Relaxed structures: TeSe

Films of TeSe with (010) faces were cut to different thicknesses. Each has the bulk's composition, and bare surfaces. The in-plane lattice was held at the bulk's, and all atoms relaxed.

The (010) surface of TeSe (P212121), 6.6 Å film, relaxed in PBEsol:
16
Lattice="6.3032 0 0 0 11.0116 0 0 0 18.1896" pbc="T T F"
Se 2.973 6.236 6.263
Te 1.528 3.537 6.889
Se 5.557 7.096 6.965
Te 4.429 2.141 7.236
Se 0.579 1.202 7.382
Te 1.705 7.994 7.449
Te 4.883 9.376 8.011
Se 0.407 4.686 8.988
Se 3.559 0.82 9.202
Te 1.732 7.141 10.179
Te 4.857 8.523 10.741
Se 3.73 4.303 10.807
Te 1.277 3.365 10.953
Se 2.406 9.422 11.224
Te 4.679 1.968 11.3
Se 6.125 10.281 11.927

The (010) surface of TeSe (P212121), 13.1 Å film, relaxed in PBEsol:
32
Lattice="6.3032 0 0 0 11.0116 0 0 0 24.7578" pbc="T T F"
Se 3.366 5.729 6.479
Se 5.966 6.748 6.983
Te 1.033 3.557 7.091
Te 3.92 2.179 7.267
Se 0.059 1.217 7.45
Te 2.172 7.512 7.719
Te 5.141 9.034 7.916
Se 3.086 0.262 8.683
Se 6.264 4.685 9.201
Se 3.336 3.784 10.403
Te 2.674 6.572 10.503
Te 5.455 8.251 10.634
Te 0.934 2.928 10.836
Te 3.737 1.1 11.215
Se 2.813 9.336 11.228
Se 0.469 10.355 11.421
Se 3.62 6.162 13.336
Te 0.586 4.406 13.543
Se 5.965 7.181 13.53
Te 4.085 2.578 13.922
Te 2.303 8.266 14.123
Te 5.826 9.945 14.254
Se 0.184 1.722 14.355
Se 3.112 0.821 15.557
Se 6.237 5.244 16.074
Te 1.989 7.483 16.841
Te 5.324 9.005 17.038
Se 3.211 4.289 17.308
Te 0.768 3.327 17.491
Te 4.185 1.948 17.666
Se 2.814 9.769 17.775
Se 0.215 10.789 18.279

The (010) surface of TeSe (P212121), 16.4 Å film, relaxed in PBEsol:
40
Lattice="6.3032 0 0 0 11.0116 0 0 0 28.0418" pbc="T T F"
Te 3.774 2.039 6.873
Se 3.369 5.782 6.899
Se 5.917 6.977 7.041
Te 0.857 3.921 7.325
Se 6.255 1.533 7.449
Te 2.178 7.852 7.613
Te 5.082 9.268 7.894
Se 2.917 0.465 8.637
Se 6.123 4.974 9.456
Se 3.334 4.01 10.289
Te 2.665 6.921 10.484
Te 5.436 8.542 10.626
Te 3.809 1.402 11.095
Te 0.965 3.267 11.073
Se 2.875 9.62 11.256
Se 0.496 10.576 11.55
Se 3.49 6.216 13.044
Se 6.104 7.266 13.568
Te 4.04 2.638 13.831
Te 0.437 4.507 13.763
Te 2.263 8.144 14.211
Te 5.866 10.012 14.279
Se 0.199 1.76 14.474
Se 2.813 0.71 14.998
Se 5.807 5.07 16.492
Se 3.429 4.114 16.785
Te 2.494 6.908 16.947
Te 5.339 8.772 16.969
Te 0.867 3.036 17.416
Te 3.638 1.415 17.558
Se 2.969 9.516 17.753
Se 0.18 10.48 18.586
Se 3.387 5.971 19.405
Te 1.221 3.762 20.148
Te 4.125 2.346 20.429
Se 0.048 7.039 20.593
Te 5.446 9.426 20.717
Se 0.386 1.471 21.001
Se 2.935 0.276 21.143
Te 2.53 7.544 21.169
